Relaxed structures: Ta3Nb3CN5

In Ta3Nb3CN5, every Ta atom was replaced by V, Mo, Ru or Hf. Each began in the structure of Ta3Nb3CN5, and the atoms and the lattice relaxed within its symmetry.

Ta3Nb3CN5 (P4mm), relaxed in rev-vdW-DF2 (VASP):
{"group": "P4mm", "cell": {"a": 3.102, "c": 13.593}, "sites": [["C", "1a", 0, 0, 0.6725], ["N", "1a", 0, 0, 0.0129], ["N", "1a", 0, 0, 0.3417], ["N", "1b", 0.5, 0.5, 0.1541], ["N", "1b", 0.5, 0.5, 0.4953], ["N", "1b", 0.5, 0.5, 0.8249], ["Nb", "1a", 0, 0, 0.5088], ["Nb", "1a", 0, 0, 0.8385], ["Nb", "1b", 0.5, 0.5, 0.3239], ["Ta", "1a", 0, 0, 0.1778], ["Ta", "1b", 0.5, 0.5, 0.6619], ["Ta", "1b", 0.5, 0.5, 0.9876]]}

Ta3Nb3CN5 (P4mm), relaxed in r2SCAN (VASP):
{"group": "P4mm", "cell": {"a": 3.099, "c": 13.679}, "sites": [["C", "1a", 0, 0, 0.673], ["N", "1a", 0, 0, 0.0137], ["N", "1a", 0, 0, 0.3425], ["N", "1b", 0.5, 0.5, 0.1529], ["N", "1b", 0.5, 0.5, 0.4956], ["N", "1b", 0.5, 0.5, 0.8243], ["Nb", "1a", 0, 0, 0.5099], ["Nb", "1a", 0, 0, 0.8396], ["Nb", "1b", 0.5, 0.5, 0.322], ["Ta", "1a", 0, 0, 0.1783], ["Ta", "1b", 0.5, 0.5, 0.6617], ["Ta", "1b", 0.5, 0.5, 0.9864]]}

Mo3Nb3CN5 (P4mm), unstable to distortion according to a learned potential, relaxed in rev-vdW-DF2 (VASP):
{"group": "P4mm", "cell": {"a": 3.045, "c": 13.631}, "sites": [["C", "1a", 0, 0, 0.677], ["Mo", "1a", 0, 0, 0.1759], ["Mo", "1b", 0.5, 0.5, 0.657], ["Mo", "1b", 0.5, 0.5, 0.9878], ["N", "1a", 0, 0, 0.0195], ["N", "1a", 0, 0, 0.3449], ["N", "1b", 0.5, 0.5, 0.1506], ["N", "1b", 0.5, 0.5, 0.4925], ["N", "1b", 0.5, 0.5, 0.8228], ["Nb", "1a", 0, 0, 0.5122], ["Nb", "1a", 0, 0, 0.8432], ["Nb", "1b", 0.5, 0.5, 0.3166]]}

Mo3Nb3CN5 (P4mm), unstable to distortion according to a learned potential, relaxed in r2SCAN (VASP):
{"group": "P4mm", "cell": {"a": 3.045, "c": 13.735}, "sites": [["C", "1a", 0, 0, 0.6772], ["Mo", "1a", 0, 0, 0.1754], ["Mo", "1b", 0.5, 0.5, 0.656], ["Mo", "1b", 0.5, 0.5, 0.9874], ["N", "1a", 0, 0, 0.02], ["N", "1a", 0, 0, 0.3455], ["N", "1b", 0.5, 0.5, 0.1508], ["N", "1b", 0.5, 0.5, 0.4935], ["N", "1b", 0.5, 0.5, 0.8232], ["Nb", "1a", 0, 0, 0.5128], ["Nb", "1a", 0, 0, 0.8438], ["Nb", "1b", 0.5, 0.5, 0.3142]]}

Ru3Nb3CN5 (P4mm), spin-polarized, unstable to distortion according to a learned potential, relaxed in r2SCAN (VASP):
{"group": "P4mm", "cell": {"a": 3.074, "c": 13.391}, "sites": [["C", "1a", 0, 0, 0.6787], ["N", "1a", 0, 0, 0.014], ["N", "1a", 0, 0, 0.3354], ["N", "1b", 0.5, 0.5, 0.1525], ["N", "1b", 0.5, 0.5, 0.4971], ["N", "1b", 0.5, 0.5, 0.8293], ["Nb", "1a", 0, 0, 0.5208], ["Nb", "1a", 0, 0, 0.8451], ["Nb", "1b", 0.5, 0.5, 0.3065], ["Ru", "1a", 0, 0, 0.1684], ["Ru", "1b", 0.5, 0.5, 0.6607], ["Ru", "1b", 0.5, 0.5, 0.9915]]}

Hf3Nb3CN5 (P4mm), unstable to distortion according to a learned potential, relaxed in rev-vdW-DF2 (VASP):
{"group": "P4mm", "cell": {"a": 3.177, "c": 13.492}, "sites": [["C", "1a", 0, 0, 0.6645], ["Hf", "1a", 0, 0, 0.1715], ["Hf", "1b", 0.5, 0.5, 0.6668], ["Hf", "1b", 0.5, 0.5, 0.9946], ["N", "1a", 0, 0, 0.0041], ["N", "1a", 0, 0, 0.332], ["N", "1b", 0.5, 0.5, 0.1652], ["N", "1b", 0.5, 0.5, 0.5019], ["N", "1b", 0.5, 0.5, 0.8314], ["Nb", "1a", 0, 0, 0.4985], ["Nb", "1a", 0, 0, 0.8304], ["Nb", "1b", 0.5, 0.5, 0.3391]]}

Hf3Nb3CN5 (P4mm), unstable to distortion according to a learned potential, relaxed in r2SCAN (VASP):
{"group": "P4mm", "cell": {"a": 3.176, "c": 13.583}, "sites": [["C", "1a", 0, 0, 0.665], ["Hf", "1a", 0, 0, 0.1701], ["Hf", "1b", 0.5, 0.5, 0.6675], ["Hf", "1b", 0.5, 0.5, 0.9909], ["N", "1a", 0, 0, 0.0066], ["N", "1a", 0, 0, 0.3263], ["N", "1b", 0.5, 0.5, 0.1642], ["N", "1b", 0.5, 0.5, 0.5057], ["N", "1b", 0.5, 0.5, 0.8294], ["Nb", "1a", 0, 0, 0.4952], ["Nb", "1a", 0, 0, 0.8329], ["Nb", "1b", 0.5, 0.5, 0.3463]]}

Mo3Nb3CN5 (P4mm), held on the lattice of Ta3Nb3CN5, relaxed in PBEsol (Quantum ESPRESSO):
{"group": "P4mm", "cell": {"a": 3.074, "c": 13.427}, "sites": [["C", "1a", 0, 0, 0.6758], ["Mo", "1a", 0, 0, 0.1763], ["Mo", "1b", 0.5, 0.5, 0.658], ["Mo", "1b", 0.5, 0.5, 0.9877], ["N", "1a", 0, 0, 0.018], ["N", "1a", 0, 0, 0.3437], ["N", "1b", 0.5, 0.5, 0.1525], ["N", "1b", 0.5, 0.5, 0.4932], ["N", "1b", 0.5, 0.5, 0.8242], ["Nb", "1a", 0, 0, 0.5106], ["Nb", "1a", 0, 0, 0.8416], ["Nb", "1b", 0.5, 0.5, 0.3183]]}

Mo3Nb3CN5 (P4mm), held on the lattice of Ta3Nb3CN5, relaxed in rev-vdW-DF2 (VASP):
{"group": "P4mm", "cell": {"a": 3.101, "c": 13.596}, "sites": [["C", "1a", 0, 0, 0.6763], ["Mo", "1a", 0, 0, 0.1755], ["Mo", "1b", 0.5, 0.5, 0.658], ["Mo", "1b", 0.5, 0.5, 0.9879], ["N", "1a", 0, 0, 0.0184], ["N", "1a", 0, 0, 0.3438], ["N", "1b", 0.5, 0.5, 0.1515], ["N", "1b", 0.5, 0.5, 0.4935], ["N", "1b", 0.5, 0.5, 0.824], ["Nb", "1a", 0, 0, 0.5118], ["Nb", "1a", 0, 0, 0.8427], ["Nb", "1b", 0.5, 0.5, 0.3168]]}

Mo3Nb3CN5 (P4mm), held on the lattice of Ta3Nb3CN5, relaxed in r2SCAN (VASP):
{"group": "P4mm", "cell": {"a": 3.099, "c": 13.679}, "sites": [["C", "1a", 0, 0, 0.6766], ["Mo", "1a", 0, 0, 0.1752], ["Mo", "1b", 0.5, 0.5, 0.6569], ["Mo", "1b", 0.5, 0.5, 0.9875], ["N", "1a", 0, 0, 0.0189], ["N", "1a", 0, 0, 0.3444], ["N", "1b", 0.5, 0.5, 0.1516], ["N", "1b", 0.5, 0.5, 0.4941], ["N", "1b", 0.5, 0.5, 0.8241], ["Nb", "1a", 0, 0, 0.5125], ["Nb", "1a", 0, 0, 0.8437], ["Nb", "1b", 0.5, 0.5, 0.3145]]}
